Relaxed structures: Pt3Si

In Pt3Si, a fraction x of the Si atoms was replaced by Ge. Every composition used one cell of 16 atoms with 4 of these sites, and the atoms and the lattice relaxed.

Pt3Si (C2/m), relaxed in r2SCAN (VASP):
{"group": "C2/m", "cell": {"a": 7.691, "b": 7.868, "c": 5.393, "beta": 132.99}, "sites": [["Pt", "4g", 0, 0.1828, 0], ["Pt", "4h", 0, 0.274, 0.5], ["Pt", "4i", 0.2153, 0.5, 0.3585], ["Si", "4i", 0.2122, 0.5, 0.9208]]}

Pt12Si3Ge (Cm), relaxed in PBEsol (VASP):
{"group": "Cm", "cell": {"a": 7.809, "b": 7.779, "c": 7.76, "beta": 92.04}, "sites": [["Ge", "2a", 0.4741, 0.5, 0.2488], ["Pt", "2a", 0.1856, 0.5, 0.9687], ["Pt", "2a", 0.1903, 0, 0.4789], ["Pt", "2a", 0.3134, 0.5, 0.5325], ["Pt", "2a", 0.3155, 0, 0.0308], ["Pt", "4b", 0.2458, 0.2682, 0.2499], ["Pt", "4b", 0.2504, 0.2288, 0.7498], ["Pt", "4b", 0.4991, 0.3097, 0.9942], ["Pt", "4b", 0.4997, 0.1873, 0.5005], ["Si", "2a", 0.0308, 0, 0.751], ["Si", "2a", 0.033, 0.5, 0.2511], ["Si", "2a", 0.4674, 0, 0.7493]]}

Pt6SiGe (Cm), relaxed in r2SCAN (VASP):
{"group": "Cm", "cell": {"a": 7.817, "b": 7.858, "c": 5.446, "beta": 133.46}, "sites": [["Ge", "2a", 0.2803, 0, 0.0627], ["Pt", "2a", 0.2185, 0.5, 0.3617], ["Pt", "2a", 0.2875, 0, 0.6255], ["Pt", "4b", 0.0039, 0.2699, 0.5088], ["Pt", "4b", 0.4957, 0.313, 0.0034], ["Si", "2a", 0.2145, 0.5, 0.9256]]}

Pt6SiGe (Cm), relaxed in PBEsol (VASP):
{"group": "Cm", "cell": {"a": 7.816, "b": 7.78, "c": 5.432, "beta": 134.03}, "sites": [["Ge", "2a", 0.2265, 0.5, 0.5016], ["Pt", "2a", 0.2124, 0.5, 0.0413], ["Pt", "2a", 0.2807, 0, 0.936], ["Pt", "4b", 0.004, 0.1912, 0.011], ["Pt", "4b", 0.4965, 0.2323, 0.5006], ["Si", "2a", 0.2793, 0, 0.4981]]}

Pt12SiGe3 (Cm), relaxed in PBEsol (VASP):
{"group": "Cm", "cell": {"a": 7.824, "b": 7.81, "c": 7.836, "beta": 91.77}, "sites": [["Ge", "2a", 0.0221, 0.5, 0.2511], ["Ge", "2a", 0.4757, 0.5, 0.2497], ["Ge", "2a", 0.4791, 0, 0.7484], ["Pt", "2a", 0.1948, 0, 0.4787], ["Pt", "2a", 0.1956, 0.5, 0.9774], ["Pt", "2a", 0.3042, 0, 0.0218], ["Pt", "2a", 0.3099, 0.5, 0.5339], ["Pt", "4b", 0.246, 0.2315, 0.75], ["Pt", "4b", 0.2502, 0.2648, 0.2495], ["Pt", "4b", 0.4985, 0.3064, 0.9944], ["Pt", "4b", 0.4996, 0.1976, 0.5001], ["Si", "2a", 0.03, 0, 0.7511]]}

Pt3Ge (C2/m), relaxed in r2SCAN (VASP):
{"group": "C2/m", "cell": {"a": 7.869, "b": 7.902, "c": 5.483, "beta": 133.76}, "sites": [["Ge", "4i", 0.2238, 0.5, 0.9447], ["Pt", "4g", 0, 0.1955, 0], ["Pt", "4h", 0, 0.2677, 0.5], ["Pt", "4i", 0.2214, 0.5, 0.3869]]}
